TiAlV2C4 (C2/m)

The starting structure is that of TiVC2 (R-3m), with half of the Ti replaced by Al in one ordered arrangement.

Our DFT code relaxed the cell in r2SCAN, with our DFT code's soft PAW datasets, plane waves to 500 eV, Gaussian smearing of 0.1 eV. That geometry also served for the hybrid HSE06 (our DFT code). A copy was also relaxed with PBEsol (our DFT code) and the machine-learned potential MACE-MPA-0.

Computing times, on virtual CPUs of a shared AMD EPYC server
Method | k-points | One run
r2SCAN (our DFT code) | 12×12×7 | 76 s on 1 CPU
r2SCAN (VASP) | 12×12×7 | not given
PBEsol (our DFT code) | 12×12×7 | 46 s on 1 CPU
r2SCAN (our DFT code, second run) | 12×12×7 | 68 s on 2 CPUs
r2SCAN-L (VASP) | 12×12×7 | not given
HSE06 (our DFT code) | 11×11×7 | 90 s on 6 CPUs
HSEsol (our DFT code) | 11×11×7 | 1.7 min on 6 CPUs
MACE-MPA-0 | n/a | under 1 s on 1 CPU
One run is the wall time to compute the 8-atom cell from scratch, at fixed geometry with those k-points, plus any analysis of its bands, orbitals and charges, which differs between methods.

The formation energy's elemental references include diamond-cubic C. HSE06 tends to make a metal's bands too wide and its moments too large, so a GGA is often nearer to measurement. The density of states is a broadened average over interpolated bands, and can be 20% or more from the value at the Fermi level itself.

The crystal is monoclinic (C2/m). Its primitive cell in POSCAR format:
TiAlV2C4
1.0
4.9781 -1.4803 0.0182
4.9781 1.4803 0.0182
-0.8804 0 5.0468
C Al Ti V
4 1 1 2
Direct
0.1293 0.1293 0.8743
0.8707 0.8707 0.1257
0.629 0.629 0.3788
0.371 0.371 0.6212
0 0 0.5
0.5 0.5 0
0.7487 0.7487 0.7481
0.2513 0.2513 0.2519

Property | Method and value
Formation energy (eV/atom) | r2SCAN gives −0.474, PBEsol gives −0.384, MACE-MPA-0 gives −0.325
Volume per atom (Å³) | r2SCAN gives 9.30, PBEsol gives 9.14, MACE-MPA-0 gives 9.40
Bulk modulus (GPa) | PBEsol gives 280, MACE-MPA-0 gives 264
Density of states at E_F (states/eV per atom) | r2SCAN gives 0.29, HSE06 gives 0.21, PBEsol gives 0.30
Shear modulus (GPa) | PBEsol gives 191, MACE-MPA-0 gives 122
Debye temperature from elasticity (K) | PBEsol gives 965, MACE-MPA-0 gives 782
Highest phonon at Γ (cm⁻¹) | PBEsol gives 756, MACE-MPA-0 gives 688

It has no band gap in r2SCAN, and the states at the Fermi level are mainly V d. It has none in HSE06 or HSEsol either.

At 0 K, PBEsol finds no imaginary vibration at the zone centre.